Relaxed structures: TaNbC2

Biaxial strain was applied to TaNbC2 in the (0001) plane. Positive strain is tensile. Indices refer to the conventional cell of the ordered crystal (R-3m). On the cubic axes of the simpler crystal in which Nb and Ta aren't told apart, (0001) is of the type {111}. The atoms and the rest of the lattice relaxed, so that the only stress is the imposed one.

TaNbC2 (R-3m), +0.75% biaxial strain in the (0001) plane, relaxed in LDA (GPAW):
{"group": "R-3m", "cell": {"a": 3.142, "c": 15.209}, "sites": [["C", "6c", 0, 0, 0.251], ["Nb", "3b", 0, 0, 0.5], ["Ta", "3a", 0, 0, 0]]}

TaNbC2 (R-3m), +1.5% biaxial strain in the (0001) plane, relaxed in LDA (GPAW):
{"group": "R-3m", "cell": {"a": 3.165, "c": 15.126}, "sites": [["C", "6c", 0, 0, 0.251], ["Nb", "3b", 0, 0, 0.5], ["Ta", "3a", 0, 0, 0]]}

TaNbC2 (R-3m), +2.25% biaxial strain in the (0001) plane, relaxed in LDA (GPAW):
{"group": "R-3m", "cell": {"a": 3.189, "c": 15.042}, "sites": [["C", "6c", 0, 0, 0.251], ["Nb", "3b", 0, 0, 0.5], ["Ta", "3a", 0, 0, 0]]}

TaNbC2 (R-3m), +2.25% biaxial strain in the (0001) plane, other dimensions held, relaxed in LDA (GPAW):
{"group": "R-3m", "cell": {"a": 3.189, "c": 15.295}, "sites": [["C", "6c", 0, 0, 0.2512], ["Nb", "3b", 0, 0, 0.5], ["Ta", "3a", 0, 0, 0]]}
